Relaxed structures: Sr3VMnO8

In Sr3VMnO8, every Sr atom was replaced by Ba or Pb. Each began in the structure of Sr3VMnO8, and the atoms and the lattice relaxed within its symmetry.

Ba3VMnO8 (R3m), held on the lattice of Sr3VMnO8, spin-polarized, relaxed in PBEsol (VASP):
{"group": "R3m", "cell": {"a": 5.535, "c": 20.112}, "sites": [["Ba", "3a", 0, 0, 0.205], ["Ba", "3a", 0, 0, 0.7951], ["Ba", "3a", 0, 0, 0.9998], ["Mn", "3a", 0, 0, 0.5914], ["O", "3a", 0, 0, 0.3259], ["O", "3a", 0, 0, 0.6738], ["O", "9b", 0.0005, 0.5002, 0.77], ["O", "9b", 0.0045, 0.5022, 0.2299], ["V", "3a", 0, 0, 0.4092]]}
